Relaxed structures: Al3P2As

A uniaxial stress strained Al3P2As along [001]. Positive strain is tensile. The atoms and the rest of the lattice relaxed, so that the only stress is the imposed one.

Al3P2As (Imm2), -1% uniaxial strain along [001], relaxed in PBEsol (VASP):
{"group": "Imm2", "cell": {"a": 3.933, "b": 11.79, "c": 5.48}, "sites": [["Al", "2a", 0, 0, 0.9886], ["Al", "4d", 0, 0.329, 0.0058], ["As", "2b", 0, 0.5, 0.7512], ["P", "4d", 0, 0.1675, 0.7493]]}

Al3P2As (Imm2), +1% uniaxial strain along [001], relaxed in PBEsol (VASP):
{"group": "Imm2", "cell": {"a": 3.906, "b": 11.711, "c": 5.591}, "sites": [["Al", "2a", 0, 0, 0.9887], ["Al", "4d", 0, 0.329, 0.0057], ["As", "2b", 0, 0.5, 0.7511], ["P", "4d", 0, 0.1675, 0.7494]]}

Al3P2As (Imm2), +2% uniaxial strain along [001], relaxed in PBEsol (VASP):
{"group": "Imm2", "cell": {"a": 3.894, "b": 11.672, "c": 5.646}, "sites": [["Al", "2a", 0, 0, 0.9888], ["Al", "4d", 0, 0.329, 0.0056], ["As", "2b", 0, 0.5, 0.751], ["P", "4d", 0, 0.1675, 0.7495]]}

Al3P2As (Imm2), +2% uniaxial strain along [001], other dimensions held, relaxed in PBEsol (VASP):
{"group": "Imm2", "cell": {"a": 3.919, "b": 11.75, "c": 5.646}, "sites": [["Al", "2a", 0, 0, 0.9888], ["Al", "4d", 0, 0.329, 0.0056], ["As", "2b", 0, 0.5, 0.7509], ["P", "4d", 0, 0.1675, 0.7495]]}
